Relaxed structures: Ag3PSe4

In Ag3PSe4, one Se atom in 16 (site 1 of 3) was replaced by Ge or Bi. All runs used one cell of 32 atoms, in which the atoms and the lattice relaxed.

Ge substituting for Se (site 1 of 3) in Ag3PSe4 (Pmn21), 1 in 16, relaxed in PBEsol:
32
Lattice="0 -7.2722 -6.5925 0 7.3095 -6.6334 7.7098 0.0187 -6.613" pbc="T T T"
Ag 5.837 -1.959 -16.333
Se 3.831 0.516 -14.105
Se 5.657 -2.636 -13.812
Se 5.616 4.715 -13.338
P 3.988 -1.418 -12.983
Ag 5.372 -5.128 -12.77
Ag 5.408 2.082 -12.826
Ag 2.338 2.163 -12.79
Se 0 -0.531 -10.757
Se 4.263 -1.27 -10.705
Se 3.446 6.021 -10.725
Ag 3.884 -6.065 -10.26
Se 1.763 -4.617 -10.327
Se 5.946 -4.617 -10.289
Ag 3.826 1.225 -10.28
Se 1.764 2.674 -10.31
Se 5.946 2.674 -10.347
Ag 1.873 -1.978 -9.72
P 0 1.428 -9.667
Ag 6.308 -2.148 -9.205
Ag 1.401 5.142 -9.226
Se 3.879 0.497 -7.492
Se 0 -5.749 -7.385
Se 0 1.347 -7.433
Se 2.053 -2.655 -7.199
Ag 0 6.298 -7.005
Ag 0 -1.14 -6.65
Se 2.094 4.697 -6.725
P 3.722 -1.437 -6.37
Ag 2.302 2.064 -6.213
Ge 0 -0.747 -4.179
P 0 1.431 -3.048

Ge substituting for Se (site 1 of 3) in Ag3PSe4 (Pmn21), 1 in 16, relaxed in r2SCAN:
32
Lattice="0 -7.3406 -6.7291 0 7.3919 -6.7859 7.8158 0.0257 -6.7575" pbc="T T T"
Ag 5.896 -1.962 -16.685
Se 3.876 0.52 -14.34
Se 5.727 -2.602 -14.108
Se 5.657 4.784 -13.674
P 4.038 -1.431 -13.278
Ag 5.516 2.102 -13.09
Ag 2.324 2.218 -13.076
Ag 5.491 -5.148 -13.047
Se 4.323 -1.302 -11.019
Se 0 -0.506 -10.948
Se 6.034 2.673 -10.575
Se 1.782 -4.693 -10.547
Se 6.044 -4.682 -10.521
Se 1.772 2.685 -10.55
Ag 3.957 -6.165 -10.392
Ag 3.859 1.201 -10.42
Ag 1.92 -1.987 -9.928
P 0 1.465 -9.91
Ag 6.416 -2.144 -9.414
Ag 1.4 5.222 -9.443
Se 0 1.401 -7.693
Se 0 -5.807 -7.616
Se 3.939 0.494 -7.582
Se 2.089 -2.628 -7.35
Ag 0 6.37 -7.139
Se 2.158 4.759 -6.916
Ag 0 -1.071 -6.726
P 3.778 -1.456 -6.521
Ag 2.3 2.076 -6.333
Se 3.493 -1.328 -4.261
Ge 0 -0.712 -4.244
P 0 1.466 -3.129

Ge substituting for Se (site 1 of 3) in Ag3PSe4 (Pmn21), 1 in 16, relaxed in HSE06:
32
Lattice="0 -7.2899 -6.8505 0 7.3935 -6.966 7.8396 0.0518 -6.9082" pbc="T T T"
Se 5.773 -2.291 -14.557
Se 3.745 0.739 -14.418
Se 5.595 4.803 -14.06
P 4.045 -1.286 -13.607
Ag 5.958 -4.674 -13.42
Ag 5.695 2.08 -13.332
Se 4.456 -1.275 -11.384
Se 0 -0.567 -11.148
Se 1.819 2.563 -10.87
Se 6.021 -4.778 -10.813
Se 6.028 2.608 -10.796
Se 1.812 -4.734 -10.739
Ag 2.105 -1.944 -10.284
Ag 5.735 5.398 -10.342
Ag 3.885 1.044 -10.181
P 0 1.446 -10.227
Ag 3.955 -6.298 -10.124
Ag 1.405 5.032 -9.696
Ag 6.434 -2.31 -9.638
Se 0 1.581 -8.008
Se 0 -5.983 -7.864
Se 2.066 -2.343 -7.649
Se 4.094 0.688 -7.51
Se 2.244 4.752 -7.152
Ag 0 6.196 -7.215
Ag 0 -0.784 -6.837
P 3.795 -1.338 -6.699
Ag 1.882 -4.726 -6.512
Ag 2.145 2.029 -6.423
Se 3.384 -1.327 -4.476
Ge 0 -0.789 -4.328
P 0 1.42 -3.246

Bi substituting for Se (site 1 of 3) in Ag3PSe4 (Pmn21), 1 in 16, spin-polarized, relaxed in PBEsol:
32
Lattice="-0.0643 -7.4314 -6.5378 0.1379 7.3843 -6.4862 7.7397 0.0837 -6.5549" pbc="T T T"
Se 7.487 -0.343 -17.226
P 7.691 1.555 -16.028
Ag 6.132 -1.994 -15.773
Se 4.12 0.475 -13.859
Se 5.887 -2.656 -13.225
Se 6.039 4.784 -12.992
P 4.025 -1.474 -12.749
Ag 2.546 2.136 -12.658
Ag 5.395 -5.264 -12.485
Ag 5.568 2.088 -12.389
Bi 7.251 -0.495 -10.963
Se 3.892 -1.371 -10.486
Se 3.783 6.056 -10.46
Se 1.56 -4.62 -10.253
Ag 3.589 -6.208 -10.173
Se 1.698 2.678 -10.221
Ag 3.795 1.186 -10.102
Se 5.67 -4.682 -9.96
Se 5.781 2.856 -9.885
Ag 1.427 -2.078 -9.713
Ag 1.451 5.216 -9.476
P 7.642 1.668 -9.443
Ag 6.198 -2.226 -9.069
Se 4.053 0.486 -7.319
Se 0.02 -5.925 -7.182
Se 2.469 -2.793 -7.244
Ag 0.369 -1.353 -7.153
Se 0.108 1.225 -7.23
Ag 0.297 6.322 -7.069
Se 2.363 4.73 -6.96
P 3.977 -1.475 -6.212
Ag 2.416 2.16 -6.177
